Relaxed structures: CuAs7PS7Br

In CuAs7PS7Br, one Br atom in 4 was replaced by Cl, Se or Te. All runs used one cell of 68 atoms, in which the atoms and the lattice relaxed.

Te substituting for Br in CuAs7PS7Br (P21/c), 1 in 4, relaxed in rVV10 (our DFT code):
68
Lattice="9.6661 -0.0203 0.1709 -0.0265 13.4909 -0.047 -1.3472 -0.0435 13.663" pbc="T T T"
As 5.622 5.226 0.133
As 3.985 8.364 0.062
S 2.961 10.388 0.356
S 7.69 9.374 0.558
As 4.702 11.77 0.992
S 3.966 2.094 1.317
As 3.386 4.345 1.277
S 7.675 13.075 1.529
As 0.02 12.07 1.941
S 1.196 6.947 2.002
S 4.944 8.237 2.177
As 6.308 10.128 2.226
As 8.827 5.88 2.38
S 9.247 2.234 2.772
As 1.223 0.649 2.882
P 7.461 1.127 3.035
Cu 5.514 2.169 3.033
Br 5.928 4.718 3.344
Te 3.047 11.421 3.516
P 1.537 7.792 3.918
Cu 3.504 8.859 3.913
As 7.768 7.402 4.112
S -0.216 8.94 4.265
As 0.043 12.558 4.452
As 2.821 3.371 4.729
S 4.118 1.454 4.761
S 7.708 0.144 4.897
As 8.889 5.246 4.866
S 1.261 6.177 5.285
S 4.991 8.609 5.703
As 5.625 10.851 5.681
As 4.452 4.884 6.165
S 1.352 2.606 6.313
As 3.367 11.805 6.614
S 6.11 3.418 6.708
As 4.967 1.465 6.941
S 2.16 9.917 7.02
S 6.92 10.713 7.574
As 3.77 8.457 7.697
As 2.735 2.32 8.109
S 3.306 4.576 8.183
S 6.975 7.216 8.588
S 0.49 13.171 8.804
As -0.681 8.223 8.984
S 4.073 11.96 8.975
As 5.345 10.062 9.104
As 8.188 0.783 9.198
S 8.595 4.5 9.516
As 0.555 6.106 9.68
Cu 4.857 4.534 9.899
P 6.81 5.569 9.923
Br 5.284 1.99 10.156
Br 2.265 8.791 10.489
P 0.775 12.359 10.741
Cu 2.748 11.325 10.82
As 7.023 12.829 10.904
S -1.007 11.278 11.123
As 2.145 3.325 11.541
As -0.55 7.549 11.454
S 3.436 5.246 11.614
As 8.252 1.465 11.667
S 7.127 6.407 11.845
S 0.591 0.518 12.116
S 4.375 11.374 12.415
As 4.866 9.13 12.48
As 3.769 1.78 12.954
S 0.666 4.053 13.131
S 5.422 3.24 13.536

Te substituting for Br in CuAs7PS7Br (P21/c), 1 in 4, relaxed in r2SCAN+D4 (our DFT code):
68
Lattice="9.7148 -0.0159 0.0625 -0.0199 13.4587 -0.0525 -1.5052 -0.0504 13.5542" pbc="T T T"
As 3.978 8.342 0.072
S 2.934 10.306 0.316
S 7.553 9.392 0.585
As 4.597 11.699 0.946
As 3.523 4.42 1.113
S 4.08 2.222 1.251
S 7.658 13.084 1.462
As -0.075 12.118 1.919
S 1.107 6.976 1.982
S 4.87 8.274 2.161
As 6.174 10.144 2.189
As 8.842 5.932 2.316
S 9.273 2.245 2.593
As 1.148 0.68 2.778
P 7.502 1.183 2.917
Cu 5.617 2.276 2.947
Br 5.96 4.73 3.267
Te 3.021 11.426 3.441
Cu 3.406 8.917 3.829
P 1.489 7.825 3.85
As 7.834 7.421 4.025
S -0.245 8.939 4.227
As 0.032 12.627 4.359
S 4.181 1.508 4.592
As 2.927 3.392 4.603
As 8.974 5.328 4.739
S 7.804 0.238 4.754
S 1.268 6.227 5.196
S 4.873 8.707 5.598
As 5.47 10.902 5.67
S 1.462 2.598 6.105
As 4.474 4.813 6.102
S 6.087 3.348 6.594
As 3.28 11.801 6.611
As 4.949 1.438 6.74
S 2.088 9.938 6.9
As 3.654 8.476 7.522
S 6.71 10.672 7.539
As 2.781 2.243 7.88
S 3.331 4.443 8.05
S 6.873 7.108 8.421
S 0.311 13.081 8.749
As -0.865 8.087 8.861
S 3.921 11.858 8.905
As 5.152 9.982 8.993
As 8.102 0.705 9.108
S 8.522 4.455 9.333
As 0.382 6.044 9.545
P 6.751 5.488 9.747
Cu 4.862 4.4 9.756
Br 5.215 1.949 10.029
Br 2.127 8.743 10.33
P 0.644 12.263 10.637
Cu 2.561 11.183 10.675
As 7.006 12.749 10.789
S -1.117 11.214 11.048
As -0.682 7.468 11.276
As 2.162 3.276 11.374
S 3.41 5.164 11.389
As 8.242 1.353 11.519
S 7.099 6.345 11.618
S 0.508 0.434 11.999
S 4.131 11.282 12.288
As 4.626 9.106 12.415
As 3.713 1.829 12.847
S 0.697 4.042 12.889
S 5.323 3.292 13.363
As 4.184 5.196 13.537

Te substituting for Br in CuAs7PS7Br (P21/c), 1 in 4, relaxed in HSE06+D3(BJ) (our DFT code):
68
Lattice="9.5571 -0.015 0.0926 -0.0193 12.9476 -0.0653 -1.4367 -0.0626 13.2319" pbc="T T T"
As 3.931 7.984 0.109
S 2.934 9.963 0.404
S 7.509 8.931 0.602
As 4.667 11.306 0.939
As 3.432 4.326 1.099
S 3.92 2.124 1.169
S 7.63 12.45 1.359
S 1.033 6.742 1.939
As 0.028 11.478 1.854
As 8.603 5.715 2.248
S 4.852 7.882 2.162
As 6.164 9.728 2.207
S 9.217 2.139 2.391
As 1.24 0.575 2.633
P 7.463 1.093 2.767
Cu 5.536 2.142 2.803
Br 5.813 4.583 3.17
Te 2.985 10.957 3.384
Cu 3.384 8.461 3.844
P 1.426 7.442 3.85
As 7.64 7.093 4.049
S -0.264 8.562 4.319
As 0.12 12.1 4.256
As 2.836 3.147 4.422
S 4.135 1.307 4.467
S 7.735 0.235 4.634
As 8.732 4.946 4.611
S 1.186 5.788 5.095
As 5.41 10.516 5.535
S 4.896 8.315 5.571
S 1.395 2.34 5.929
As 4.319 4.633 5.868
S 5.976 3.243 6.406
As 3.213 11.354 6.451
As 4.897 1.31 6.597
S 2.093 9.474 6.827
S 6.688 10.386 7.377
As 3.718 8.111 7.501
As 2.725 2.06 7.701
S 3.193 4.267 7.803
S 6.854 7.007 8.229
S 0.27 12.548 8.547
As -0.741 7.967 8.704
S 3.894 11.523 8.696
As 7.904 0.681 8.887
S 8.487 4.32 8.933
As 5.172 9.702 8.865
As 0.498 5.887 9.224
P 6.738 5.323 9.444
Cu 4.805 4.284 9.451
Br 5.103 1.845 9.763
Br 2.167 8.41 10.17
Cu 2.554 10.844 10.484
P 0.606 11.867 10.475
As 6.835 12.332 10.638
As 2.1 3.23 11.037
S -1.125 10.83 10.971
S 3.378 5.084 11.105
As -0.547 7.173 11.052
As 8.042 1.489 11.235
S 7.085 6.036 11.36
S 0.455 0.603 11.751
As 4.632 8.648 12.138
S 4.195 10.842 12.056
As 3.599 1.729 12.451
S 0.66 4.004 12.56
S 5.249 3.121 13.01
As 4.158 5.041 13.226

Te substituting for Br in CuAs7PS7Br (P21/c), 1 in 4, relaxed in LDA (CP2K):
68
Lattice="9.5261 -0.0581 0.0119 -0.0801 12.816 0.1499 -1.5434 0.1614 13.1475" pbc="T T T"
As 5.479 5.03 0.11
As 3.939 7.872 0.101
S 2.894 9.859 0.347
S 7.521 8.9 0.649
As 4.59 11.221 0.998
As 3.315 4.172 1.209
S 3.882 1.965 1.279
S 7.455 12.383 1.554
S 1.001 6.603 1.869
As 8.475 5.646 2.117
As -0.083 11.421 2.104
S 4.827 7.777 2.191
As 6.136 9.651 2.266
S 9.09 2.175 2.53
As 1.18 0.658 2.763
P 7.337 1.089 2.835
Cu 5.399 2.078 2.922
Br 5.734 4.527 3.193
Te 2.791 10.78 3.359
P 1.455 7.286 3.788
Cu 3.391 8.311 3.824
As 7.597 7.074 3.958
S -0.185 8.49 4.259
As 2.759 3.017 4.501
As 8.599 4.836 4.489
As 0.001 11.955 4.546
S 4.198 1.255 4.642
S 7.626 0.15 4.671
S 1.141 5.626 5.029
As 5.278 10.48 5.438
S 4.825 8.25 5.559
As 4.174 4.703 5.84
S 1.367 2.239 6.085
As 3.003 11.293 6.229
S 5.924 3.467 6.476
As 4.989 1.465 6.801
S 1.964 9.38 6.767
S 6.54 10.531 7.314
As 3.642 8.13 7.533
S 3.076 4.403 7.837
As 2.741 2.149 7.863
S 6.681 7.221 8.332
S 3.623 11.632 8.622
S 0.193 12.719 8.596
As 7.845 0.926 8.707
As -0.812 8.113 8.846
As 5.011 9.885 8.83
S 8.171 4.425 9.033
As 0.324 5.93 9.345
Cu 4.559 4.53 9.509
P 6.488 5.537 9.55
Br 5.127 2.096 9.838
Br 2.058 8.487 10.151
Cu 2.484 10.926 10.455
P 0.528 11.909 10.479
As 6.698 12.283 10.566
S -1.203 10.818 10.88
As 1.914 3.309 11.035
As 7.954 1.562 11.133
S 3.155 5.214 11.11
As -0.616 7.289 11.207
S 6.91 6.232 11.47
S 0.421 0.687 11.668
S 4.067 11.038 12.006
As 4.555 8.833 12.073
As 3.492 1.855 12.456
S 0.442 4.044 12.574
S 5.099 3.294 13.051
